Relaxed structures: SnO

A uniaxial stress strained SnO along [110]. Positive strain is tensile. The atoms and the rest of the lattice relaxed, so that the only stress is the imposed one.

SnO (P4/nmm), -1% uniaxial strain along [110], relaxed in r2SCAN+D3(BJ) (our DFT code):
{"group": "Cmme", "cell": {"a": 5.313, "b": 5.367, "c": 4.8}, "sites": [["O", "4a", 0.25, 0, 0], ["Sn", "4g", 0, 0.25, 0.7599]]}

SnO (P4/nmm), -1% uniaxial strain along [110], relaxed in rVV10 (our DFT code):
{"group": "Cmme", "cell": {"a": 5.447, "b": 5.503, "c": 4.971}, "sites": [["O", "4a", 0.25, 0, 0], ["Sn", "4g", 0, 0.25, 0.7644]]}

SnO (P4/nmm), -1% uniaxial strain along [110], relaxed in HSE06+D3(BJ) (our DFT code):
{"group": "Cmme", "cell": {"a": 5.269, "b": 5.322, "c": 4.675}, "sites": [["O", "4a", 0.25, 0, 0], ["Sn", "4g", 0, 0.25, 0.754]]}

SnO (P4/nmm), -1% uniaxial strain along [110], relaxed in optB88-vdW (SIESTA):
{"group": "Cmme", "cell": {"a": 5.483, "b": 5.541, "c": 5.029}, "sites": [["O", "4a", 0.25, 0, 0], ["Sn", "4g", 0, 0.25, 0.7653]]}

SnO (P4/nmm), -2% uniaxial strain along [110], relaxed in r2SCAN+D3(BJ) (our DFT code):
{"group": "Cmme", "cell": {"a": 5.259, "b": 5.369, "c": 4.816}, "sites": [["O", "4a", 0.25, 0, 0], ["Sn", "4g", 0, 0.25, 0.7594]]}

SnO (P4/nmm), -2% uniaxial strain along [110], relaxed in rVV10 (our DFT code):
{"group": "Cmme", "cell": {"a": 5.391, "b": 5.504, "c": 4.996}, "sites": [["O", "4a", 0.25, 0, 0], ["Sn", "4g", 0, 0.25, 0.7643]]}

SnO (P4/nmm), -2% uniaxial strain along [110], relaxed in HSE06+D3(BJ) (our DFT code):
{"group": "Cmme", "cell": {"a": 5.216, "b": 5.323, "c": 4.691}, "sites": [["O", "4a", 0.25, 0, 0], ["Sn", "4g", 0, 0.25, 0.7535]]}

SnO (P4/nmm), -2% uniaxial strain along [110], relaxed in optB88-vdW (SIESTA):
{"group": "Cmme", "cell": {"a": 5.428, "b": 5.542, "c": 5.049}, "sites": [["O", "4a", 0.25, 0, 0], ["Sn", "4g", 0, 0.25, 0.765]]}

SnO (P4/nmm), -3% uniaxial strain along [110], relaxed in r2SCAN+D3(BJ) (our DFT code):
{"group": "Cmme", "cell": {"a": 5.206, "b": 5.371, "c": 4.833}, "sites": [["O", "4a", 0.25, 0, 0], ["Sn", "4g", 0, 0.25, 0.759]]}

SnO (P4/nmm), -3% uniaxial strain along [110], relaxed in rVV10 (our DFT code):
{"group": "Cmme", "cell": {"a": 5.336, "b": 5.506, "c": 5.022}, "sites": [["O", "4a", 0.25, 0, 0], ["Sn", "4g", 0, 0.25, 0.7642]]}

SnO (P4/nmm), -3% uniaxial strain along [110], relaxed in LDA (VASP):
{"group": "Cmme", "cell": {"a": 5.168, "b": 5.329, "c": 4.686}, "sites": [["O", "4a", 0.25, 0, 0], ["Sn", "4g", 0, 0.25, 0.75]]}

SnO (P4/nmm), -3% uniaxial strain along [110], relaxed in HSE06+D3(BJ) (our DFT code):
{"group": "Cmme", "cell": {"a": 5.163, "b": 5.323, "c": 4.706}, "sites": [["O", "4a", 0.25, 0, 0], ["Sn", "4g", 0, 0.25, 0.7529]]}

SnO (P4/nmm), -3% uniaxial strain along [110], relaxed in optB88-vdW (SIESTA):
{"group": "Cmme", "cell": {"a": 5.373, "b": 5.543, "c": 5.073}, "sites": [["O", "4a", 0.25, 0, 0], ["Sn", "4g", 0, 0.25, 0.7648]]}

SnO (P4/nmm), -3% uniaxial strain along [110], other dimensions held, relaxed in r2SCAN+D3(BJ) (our DFT code):
{"group": "Cmme", "cell": {"a": 5.206, "b": 5.367, "c": 4.785}, "sites": [["O", "4a", 0.25, 0, 0], ["Sn", "4g", 0, 0.25, 0.7568]]}

SnO (P4/nmm), -3% uniaxial strain along [110], other dimensions held, relaxed in rVV10 (our DFT code):
{"group": "Cmme", "cell": {"a": 5.336, "b": 5.502, "c": 4.947}, "sites": [["O", "4a", 0.25, 0, 0], ["Sn", "4g", 0, 0.25, 0.7611]]}

SnO (P4/nmm), -3% uniaxial strain along [110], other dimensions held, relaxed in HSE06+D3(BJ) (our DFT code):
{"group": "Cmme", "cell": {"a": 5.163, "b": 5.322, "c": 4.662}, "sites": [["O", "4a", 0.25, 0, 0], ["Sn", "4g", 0, 0.25, 0.7509]]}

SnO (P4/nmm), -3% uniaxial strain along [110], other dimensions held, relaxed in optB88-vdW (SIESTA):
{"group": "Cmme", "cell": {"a": 5.373, "b": 5.539, "c": 5.007}, "sites": [["O", "4a", 0.25, 0, 0], ["Sn", "4g", 0, 0.25, 0.7622]]}
